Relaxed structures: AlVC2

Films of AlVC2 with (11-20) faces were cut to different thicknesses. Each has the bulk's composition, and bare surfaces. Indices refer to the conventional cell of the ordered crystal (R3m). On the cubic axes of the simpler crystal in which Al and V aren't told apart, (11-20) is of the type {110}. The in-plane lattice was held at the bulk's, and all atoms relaxed.

The (11-20) surface of AlVC2 (R3m), 4.9 Å film, relaxed in PBEsol (GPAW):
12
Lattice="5.4394 0.0014 0 -1.9465 5.287 0 0 0 16.2508" pbc="T T F"
C -0.819 2.69 6.483
V 0.85 3.294 6.51
C 0.692 5.156 6.561
Al 4.375 0.778 6.733
C 0.059 0.006 8.125
V 1.781 0.634 8.125
C 1.701 2.59 8.125
Al 3.627 3.34 8.125
Al 4.375 0.778 9.518
V 0.85 3.294 9.74
C 0.692 5.156 9.69
C -0.819 2.69 9.768

The (11-20) surface of AlVC2 (R3m), 6.5 Å film, relaxed in PBEsol (GPAW):
16
Lattice="5.4394 0.0014 0 -1.9465 5.287 0 0 0 17.8762" pbc="T T F"
C -0.802 2.675 6.421
V 0.857 3.307 6.462
C 0.687 5.164 6.661
Al 4.365 0.804 6.869
Al 3.611 3.336 8.011
C 1.674 2.592 8.051
V 1.773 0.635 8.177
C -1.886 5.284 8.202
C -0.913 2.64 9.674
V 0.799 3.279 9.699
C 0.701 5.235 9.826
Al 4.584 0.693 9.865
Al 3.391 3.447 11.007
C 1.661 2.52 11.216
V 1.83 0.664 11.415
C 0.172 0.032 11.455

The (11-20) surface of AlVC2 (R3m), 8.1 Å film, relaxed in PBEsol (GPAW):
20
Lattice="5.4394 0.0014 0 -1.9465 5.287 0 0 0 19.5016" pbc="T T F"
C -0.807 2.703 6.467
V 0.854 3.311 6.5
C 0.693 5.173 6.599
Al 4.366 0.809 6.8
V 1.769 0.642 8.123
C 1.672 2.599 8.12
Al 3.611 3.329 8.097
C -1.881 5.285 8.116
Al 4.566 0.645 9.751
C -0.911 2.644 9.751
V 0.8 3.271 9.751
C 0.688 5.227 9.751
V 1.769 0.642 11.379
C 1.672 2.599 11.382
Al 3.611 3.329 11.404
C -1.881 5.285 11.386
Al 4.366 0.809 12.701
C 0.693 5.173 12.902
C -0.807 2.703 13.035
V 0.854 3.311 13.001

The (11-20) surface of AlVC2 (R3m), 9.8 Å film, relaxed in PBEsol (GPAW):
24
Lattice="5.4394 0.0014 0 -1.9465 5.287 0 0 0 21.127" pbc="T T F"
C -0.807 2.702 6.438
V 0.854 3.313 6.483
C 0.695 5.17 6.639
Al 4.365 0.82 6.836
C 1.681 2.593 8.085
Al 3.612 3.342 8.057
C 0.061 0.008 8.157
V 1.766 0.643 8.154
C -0.904 2.641 9.691
V 0.797 3.282 9.712
Al 4.567 0.653 9.815
C 0.68 5.242 9.812
C 1.653 2.598 11.315
Al 3.593 3.297 11.312
V 1.77 0.638 11.415
C -1.877 5.284 11.436
C -0.913 2.651 12.97
V 0.793 3.286 12.973
C 0.707 5.236 13.042
Al 4.585 0.698 13.07
Al 3.392 3.464 14.291
C 1.668 2.526 14.488
V 1.827 0.67 14.644
C 0.166 0.058 14.689
